Monoclinic Sc4PbGe3 from first principles

This crystal was derived from ScSi (Cmcm) by replacing Si by Pb, then replacing 75% of the Pb by Ge in an ordered pattern.

The DFT code relaxed the cell in r2SCAN, with the DFT code's soft PAW datasets, plane waves to 500 eV, Gaussian smearing of 0.1 eV. A copy was also relaxed with PBEsol and the machine-learned potential PET-OMAD-S.

Computing times, on virtual CPUs of a shared AMD EPYC server
Method | k-points | One run
r2SCAN | 6×6×6 | 89 s on 1 CPU
PBEsol | 6×6×6 | 55 s on 1 CPU
PET-OMAD-S | n/a | under 1 s on 1 CPU
One run is the wall time to compute the 8-atom cell from scratch, at fixed geometry with those k-points, plus any analysis of its bands, orbitals and charges, which differs between methods.

The density of states is a broadened average over interpolated bands, and can be 20% or more from the value at the Fermi level itself.

Property | r2SCAN | PBEsol | PET-OMAD-S
Formation energy (eV/atom) | −0.741 | −0.722 | −0.717
Volume per atom (Å³) | 20.64 | 20.10 | 20.09
Bulk modulus (GPa) | n/a | n/a | 86
Density of states within 0.4 eV of E_F (states/eV per atom) | 0.51 | 0.55 | n/a

It has no band gap in r2SCAN, and the states at the Fermi level are mainly Sc d.

At 0 K, r2SCAN finds no imaginary vibration at the zone centre. Its r2SCAN energy of mixing from ScPb and ScGe in the Cmcm structure is +67 meV/atom.

The crystal is monoclinic (Cm). Its primitive cell in extended XYZ format, in Å:
8
Lattice="2.048 -5.1754 0 4.0871 -0.0034 3.9035 -4.0871 0.0034 3.9035" pbc="T T T"
Pb -2.027 -1.007 4.879
Ge 2.04 -0.917 4.879
Ge 4.084 -4.176 2.987
Ge -0.003 -4.173 2.868
Sc 2.043 -3.882 0.976
Sc 2.04 -3.725 4.879
Sc 0.007 -1.411 6.83
Sc 0.007 -1.411 2.929